Crystal record: Cs4IrPtF12 (P-3m1)

The starting structure is that of Cs2IrF6 (P-3m1), with half of the Ir replaced by Pt in one ordered arrangement.

How was it computed?
PBE: plane-wave DFT, gave the structure
HSE06+D3(BJ): hybrid DFT, at the PBE geometry
SevenNet-l3i5: machine-learned potential, relaxed for itself

Computing times, on virtual CPUs of a shared Intel Xeon (Granite Rapids) server
Method | k-points | One run
PBE | 6×6×3 | 2.4 min on 2 CPUs
r2SCAN | 6×6×3 | 2 min on 4 CPUs
HSE06+D3(BJ) | 3×3×2 | 3.8 min on 4 CPUs
SevenNet-l3i5 | n/a | under 1 s on 1 CPU
One run is the wall time to compute the 18-atom cell from scratch, at fixed geometry with those k-points, plus any analysis of its bands, orbitals and charges, which differs between methods.

Spin-orbit coupling is left out of the properties listed below, though the crystal holds Ir and Pt. The spins were started parallel, and another order may lie lower.

Where are the atoms?
{"space_group": "P-3m1 (No. 164)", "abc_angstrom": [6.349, 6.349, 10.502], "angles": [90, 90, 120], "sites": [["F", "6i", 0.2985, 0.1493, 0.1036], ["F", "6i", 0.1497, 0.2993, 0.3966], ["Cs", "2d", 0.3333, 0.6667, 0.1442], ["Cs", "2d", 0.6667, 0.3333, 0.3556], ["Ir", "1a", 0, 0, 0], ["Pt", "1b", 0, 0, 0.5]]}

Ir has 6 F at 1.97 Å; Pt has 6 F at 1.97 Å.

What does the calculation predict?
Property | PBE | HSE06+D3(BJ) | SevenNet-l3i5
Band gap (eV) | 0.00 | 2.21 | n/a
Formation energy (eV/atom) | −2.194 | n/a | −2.234
Spin moment per atom (μB) | 0.06 | 0.06 | n/a
Volume per atom (Å³) | 20.36 | n/a | 20.14
Bulk modulus (GPa) | 16 | n/a | 15
Shear modulus (GPa) | 6 | n/a | 5

It has no band gap in PBE.

What is known of its stability?
At 0 K, SevenNet-l3i5 finds no imaginary vibration in a supercell of 72 atoms.